Tetragonal AgCuSe from first principles

The starting structure is that of AgCuS (P4/nmm), with S replaced by Se.

How was it computed?
We optimised the atoms and lattice with plane-wave PBEsol in VASP, keeping the symmetry. For comparison we relaxed it with the machine-learned potential PET-OMAD-S.

Computing times, on virtual CPUs of a shared server
Method | k-points | One run
PBEsol (VASP) | 9×9×6 | 2.8 min on 1 CPU
PET-OMAD-S | n/a | under 1 s on 1 CPU
One run is the wall time to compute the 6-atom cell from scratch, at fixed geometry with those k-points, plus any analysis of its bands, orbitals and charges, which differs between methods.

A machine-learned potential finds that this structure, once disturbed, distorts and gains at least 6 meV per atom. The density of states is a broadened average over interpolated bands, and can be 20% or more from the value at the Fermi level itself. The orbitals' densities at the program's own Fermi level add up to more than the PBEsol density of states. Two such values in three are over 10% too low, and some by half. The k-mesh alone can make changes of about 3% in the density of states, so its trend here is hardly resolved.

Where are the atoms?
The crystal is tetragonal (P4/nmm). Its primitive cell in extended XYZ format, in Å:
6
Lattice="2.8762 0 2.8762 2.8762 0 -2.8762 0 6.1122 0" pbc="T T T"
Cu 0 0 0
Cu 2.876 0 0
Se 1.438 1.571 -1.438
Se 1.438 4.541 1.438
Ag 1.438 4.264 -1.438
Ag 1.438 1.849 1.438

What does the calculation predict?
Property | PBEsol | PET-OMAD-S
Formation energy (eV/atom) | −0.046 | −0.039
Volume per atom (Å³) | 16.85 | 16.82
Density of states at E_F (states/eV per atom) | 0.10 | n/a

It has no band gap in PBEsol, and the states at the Fermi level are mainly Se p and Cu d.

What has been measured?
A sample of this composition has been made, with a cell that fits Pmmn (quoted by Drenčaková et al., 2025).

What is known of its stability?
At 0 K, PET-OMAD-S finds almost no stiffness against one strain.